Relaxed structures: SrCu2Sb2

Films of SrCu2Sb2 with (100) faces were cut to different thicknesses. Each has the bulk's composition, and bare surfaces. Indices refer to the conventional cell of the ordered crystal (P4/nmm). The in-plane lattice was held at the bulk's, and all atoms relaxed.

The (100) surface of SrCu2Sb2 (P4/nmm), 4.5 Å film, relaxed in r2SCAN (VASP):
10
Lattice="4.5635 0 0 0 10.788 0 0 0 15.2626" pbc="T T F"
Sb 0 5.492 6.119
Sb 2.282 9.2 6.523
Sr 2.282 3.02 6.588
Cu 2.282 6.538 6.719
Cu 0 10.439 7.082
Cu 2.282 0.349 8.181
Cu 0 4.25 8.544
Sb 0 1.588 8.74
Sr 0 7.768 8.675
Sb 2.282 5.296 9.144

The (100) surface of SrCu2Sb2 (P4/nmm), 4.5 Å film, relaxed in PBEsol (Quantum ESPRESSO):
10
Lattice="4.5146 0 0 0 10.6347 0 0 0 15.2626" pbc="T T F"
Sb 0 5.4 6.138
Sb 2.257 9.064 6.499
Sr 2.257 2.967 6.611
Cu 2.257 6.453 6.723
Cu 0 10.297 7.083
Cu 2.257 0.338 8.18
Cu 0 4.182 8.539
Sr 0 7.668 8.651
Sb 0 1.571 8.764
Sb 2.257 5.235 9.125

The (100) surface of SrCu2Sb2 (P4/nmm), 9.1 Å film, relaxed in r2SCAN (VASP):
20
Lattice="4.5635 0 0 0 10.788 0 0 0 19.7878" pbc="T T F"
Sb 0 5.385 6.208
Sb 2.282 9.446 6.301
Cu 2.282 6.805 6.509
Sr 2.282 2.628 6.617
Cu 0 10.571 6.944
Cu 0 4.067 8.596
Cu 2.282 10.742 8.601
Sb 2.282 5.411 8.729
Sr 0 8.052 8.661
Sb 0 1.461 8.862
Sb 2.282 9.328 10.926
Sr 2.282 2.736 11.127
Sb 0 5.377 11.058
Cu 0 0.046 11.187
Cu 2.282 6.721 11.192
Cu 2.282 0.217 12.843
Sr 0 8.16 13.171
Cu 0 3.983 13.279
Sb 0 1.342 13.487
Sb 2.282 5.403 13.58

The (100) surface of SrCu2Sb2 (P4/nmm), 9.1 Å film, relaxed in PBEsol (Quantum ESPRESSO):
20
Lattice="4.5146 0 0 0 10.6347 0 0 0 19.7878" pbc="T T F"
Sb 0 5.311 6.258
Sb 2.257 9.315 6.307
Cu 2.257 6.717 6.536
Sr 2.257 2.575 6.661
Cu 0 10.435 6.952
Cu 0 3.994 8.622
Cu 2.257 10.585 8.606
Sb 2.257 5.334 8.74
Sr 0 7.947 8.671
Sb 0 1.427 8.893
Sb 2.257 9.208 10.894
Sb 0 5.301 11.048
Sr 2.257 2.688 11.117
Cu 0 0.049 11.182
Cu 2.257 6.641 11.166
Cu 2.257 0.2 12.836
Sr 0 8.059 13.127
Cu 0 3.918 13.252
Sb 0 1.32 13.481
Sb 2.257 5.324 13.53
